Relaxed structures: Ca3NSb

In Ca3NSb, every Ca atom was replaced by Zn or Sr. Each began in the structure of Ca3NSb, and the atoms and the lattice relaxed within its symmetry.

Ca3NSb (Pm-3m), relaxed in PBE+D3(BJ) (CP2K):
{"group": "Pm-3m", "cell": {"a": 4.821}, "sites": [["Ca", "3c", 0, 0.5, 0.5], ["N", "1b", 0.5, 0.5, 0.5], ["Sb", "1a", 0, 0, 0]]}

Zn3NSb (Pm-3m), unstable to distortion according to a learned potential, relaxed in LAK (VASP):
{"group": "Pm-3m", "cell": {"a": 4.302}, "sites": [["N", "1b", 0.5, 0.5, 0.5], ["Sb", "1a", 0, 0, 0], ["Zn", "3c", 0, 0.5, 0.5]]}

Zn3NSb (Pm-3m), unstable to distortion according to a learned potential, relaxed in PBE+D3(BJ) (CP2K):
{"group": "Pm-3m", "cell": {"a": 4.259}, "sites": [["N", "1b", 0.5, 0.5, 0.5], ["Sb", "1a", 0, 0, 0], ["Zn", "3c", 0, 0.5, 0.5]]}

Sr3NSb (Pm-3m), relaxed in PBE+D3(BJ) (CP2K):
{"group": "Pm-3m", "cell": {"a": 5.176}, "sites": [["N", "1b", 0.5, 0.5, 0.5], ["Sb", "1a", 0, 0, 0], ["Sr", "3c", 0, 0.5, 0.5]]}

Sr3NSb (Pm-3m), held on the lattice of Ca3NSb, relaxed in LAK (VASP):
{"group": "Pm-3m", "cell": {"a": 4.884}, "sites": [["N", "1b", 0.5, 0.5, 0.5], ["Sb", "1a", 0, 0, 0], ["Sr", "3c", 0, 0.5, 0.5]]}

Sr3NSb (Pm-3m), held on the lattice of Ca3NSb, relaxed in PBE+D3(BJ) (CP2K):
{"group": "Pm-3m", "cell": {"a": 4.822}, "sites": [["N", "1b", 0.5, 0.5, 0.5], ["Sb", "1a", 0, 0, 0], ["Sr", "3c", 0, 0.5, 0.5]]}
